Hexagonal Ta3V7C6 from first principles

This crystal was derived from Ta3V7Ge6 (P-62m; itself made from Ta3V7Si6 by substitution) by replacing Ge by C.

We optimised the atoms and lattice with plane-wave PBEsol in GPAW, keeping the symmetry. We then ran SCAN (VASP) on the result. For comparison we relaxed it with the machine-learned potential PET-MAD-S 1.6.

Computing times, on virtual CPUs of a shared server
Method | k-points | One run
PBEsol (GPAW) | 6×6×7 | 3.4 min on 6 CPUs
SCAN (VASP) | 6×6×7 | not given
PET-MAD-S 1.6 | n/a | under 1 s on 1 CPU
One run is the wall time to compute the 16-atom cell from scratch, at fixed geometry with those k-points, plus any analysis of its bands, orbitals and charges, which differs between methods.

The density of states is a broadened average over interpolated bands, and can be 20% or more from the value at the Fermi level itself. The formation energy's elemental references include diamond-cubic C.

Property | PBEsol | PET-MAD-S 1.6 | SCAN
Formation energy (eV/atom) | −0.271 | −0.327 | n/a
Volume per atom (Å³) | 10.25 | 10.42 | n/a
Bulk modulus (GPa) | n/a | 242 | n/a
Density of states within 0.4 eV of E_F (states/eV per atom) | 0.57 | n/a | 0.50

It has no band gap in PBEsol, and the states at the Fermi level are mainly V d and Ta d.

At 0 K, PET-MAD-S 1.6 finds no imaginary vibration in a supercell of 32 atoms.

Hexagonal, P-62m (No. 189), with a = 6.440 Å, c = 4.566 Å
V 4h (1/3, 2/3, 0.254), 3g (0, 0.7237, 1/2)
C 3g (0, 0.3704, 1/2), 3f (0, 0.6102, 0)
Ta 3f (0, 0.2546, 0)